Relaxed structures: NaNO2

Shear strain was applied to NaNO2 between [010] and [100]. The strain is the decrease of the right angle between them, in hundredths of a radian. Only the atoms relaxed in the strained cells.

NaNO2 (Imm2), relaxed in PBE (CP2K):
{"group": "Imm2", "cell": {"a": 3.694, "b": 5.49, "c": 5.645}, "sites": [["N", "2a", 0, 0, 0.1229], ["Na", "2a", 0, 0, 0.5895], ["O", "4d", 0, 0.1959, 0.9993]]}

NaNO2 (Imm2), +0.75% shear strain between [010] and [100], relaxed in r2SCAN (VASP) (doubtful):
{"group": "C2", "cell": {"a": 6.376, "b": 5.498, "c": 3.457, "beta": 122.4}, "sites": [["N", "2a", 0, 0.1244, 0], ["Na", "2a", 0, 0.5882, 0], ["O", "4c", 0.1973, 0.9993, 0.2001]]}

NaNO2 (Imm2), +0.75% shear strain between [010] and [100], relaxed in PBEsol (Quantum ESPRESSO):
{"group": "C2", "cell": {"a": 6.447, "b": 5.515, "c": 3.548, "beta": 122.96}, "sites": [["N", "2a", 0, 0.1244, 0], ["Na", "2a", 0, 0.5858, 0], ["O", "4c", 0.1958, 0.0005, 0.1977]]}

NaNO2 (Imm2), +0.75% shear strain between [010] and [100], relaxed in PBE (CP2K):
{"group": "C2", "cell": {"a": 6.593, "b": 5.646, "c": 3.695, "beta": 123.65}, "sites": [["N", "2a", 0, 0.1228, 0], ["Na", "2a", 0, 0.5896, 0], ["O", "4c", 0.1958, 0.9993, 0.1975]]}

NaNO2 (Imm2), +1.5% shear strain between [010] and [100], relaxed in r2SCAN (VASP) (doubtful):
{"group": "C2", "cell": {"a": 6.354, "b": 5.498, "c": 3.457, "beta": 122.1}, "sites": [["N", "2a", 0, 0.1244, 0], ["Na", "2a", 0, 0.5881, 0], ["O", "4c", 0.1973, 0.9993, 0.2028]]}

NaNO2 (Imm2), +1.5% shear strain between [010] and [100], relaxed in PBEsol (Quantum ESPRESSO):
{"group": "C2", "cell": {"a": 6.425, "b": 5.515, "c": 3.548, "beta": 122.66}, "sites": [["N", "2a", 0, 0.1244, 0], ["Na", "2a", 0, 0.5858, 0], ["O", "4c", 0.1957, 0.0005, 0.1995]]}

NaNO2 (Imm2), +1.5% shear strain between [010] and [100], relaxed in PBE (CP2K):
{"group": "C2", "cell": {"a": 6.57, "b": 5.646, "c": 3.695, "beta": 123.35}, "sites": [["N", "2a", 0, 0.1226, 0], ["Na", "2a", 0, 0.5902, 0], ["O", "4c", 0.1958, 0.9991, 0.1994]]}

NaNO2 (Imm2), +2.25% shear strain between [010] and [100], relaxed in r2SCAN (VASP) (doubtful):
{"group": "C2", "cell": {"a": 6.332, "b": 5.498, "c": 3.457, "beta": 121.79}, "sites": [["N", "2a", 0, 0.1245, 0], ["Na", "2a", 0, 0.588, 0], ["O", "4c", 0.1972, 0.9993, 0.2053]]}

NaNO2 (Imm2), +2.25% shear strain between [010] and [100], relaxed in PBEsol (Quantum ESPRESSO):
{"group": "C2", "cell": {"a": 6.403, "b": 5.515, "c": 3.548, "beta": 122.36}, "sites": [["N", "2a", 0, 0.1244, 0], ["Na", "2a", 0, 0.5859, 0], ["O", "4c", 0.1957, 0.0004, 0.2021]]}

NaNO2 (Imm2), +2.25% shear strain between [010] and [100], relaxed in PBE (CP2K):
{"group": "C2", "cell": {"a": 6.547, "b": 5.646, "c": 3.695, "beta": 123.06}, "sites": [["N", "2a", 0, 0.1227, 0], ["Na", "2a", 0, 0.5899, 0], ["O", "4c", 0.1957, 0.9992, 0.2011]]}
